Relaxed structures: Co2NiPd

In Co2NiPd, every Co atom was replaced by Mn or Fe. Each began in the structure of Co2NiPd, and the atoms and the lattice relaxed within its symmetry.

Co2NiPd (P4/nmm), spin-polarized, relaxed in LDA:
{"group": "P4/nmm", "origin": 2, "cell": {"a": 2.531, "c": 13.951}, "sites": [["Co", "2c", 0.25, 0.25, 0.7087], ["Co", "2c", 0.25, 0.25, 0.9443], ["Ni", "2c", 0.25, 0.25, 0.1752], ["Pd", "2c", 0.25, 0.25, 0.4235]]}

Co2NiPd (P4/nmm), spin-polarized, relaxed in r2SCAN:
{"group": "P4/nmm", "origin": 2, "cell": {"a": 2.57, "c": 14.375}, "sites": [["Co", "2c", 0.25, 0.25, 0.7076], ["Co", "2c", 0.25, 0.25, 0.9434], ["Ni", "2c", 0.25, 0.25, 0.1741], ["Pd", "2c", 0.25, 0.25, 0.4242]]}

Mn2NiPd (P4/nmm), spin-polarized, not the ground state, relaxed in LDA (doubtful):
{"group": "P4/nmm", "origin": 2, "cell": {"a": 2.514, "c": 14.127}, "sites": [["Mn", "2c", 0.25, 0.25, 0.7081], ["Mn", "2c", 0.25, 0.25, 0.9465], ["Ni", "2c", 0.25, 0.25, 0.176], ["Pd", "2c", 0.25, 0.25, 0.4231]]}

Mn2NiPd (P4/nmm), spin-polarized, not the ground state, relaxed in r2SCAN (doubtful):
{"group": "P4/nmm", "origin": 2, "cell": {"a": 2.904, "c": 13.204}, "sites": [["Mn", "2c", 0.25, 0.25, 0.6987], ["Mn", "2c", 0.25, 0.25, 0.9244], ["Ni", "2c", 0.25, 0.25, 0.1864], ["Pd", "2c", 0.25, 0.25, 0.4262]]}

Fe2NiPd (P4/nmm), spin-polarized, relaxed in LDA:
{"group": "P4/nmm", "origin": 2, "cell": {"a": 2.542, "c": 14.321}, "sites": [["Fe", "2c", 0.25, 0.25, 0.7052], ["Fe", "2c", 0.25, 0.25, 0.9376], ["Ni", "2c", 0.25, 0.25, 0.1784], ["Pd", "2c", 0.25, 0.25, 0.4255]]}

Fe2NiPd (P4/nmm), spin-polarized, relaxed in r2SCAN:
{"group": "P4/nmm", "origin": 2, "cell": {"a": 2.648, "c": 14.27}, "sites": [["Fe", "2c", 0.25, 0.25, 0.7063], ["Fe", "2c", 0.25, 0.25, 0.9387], ["Ni", "2c", 0.25, 0.25, 0.1743], ["Pd", "2c", 0.25, 0.25, 0.4252]]}
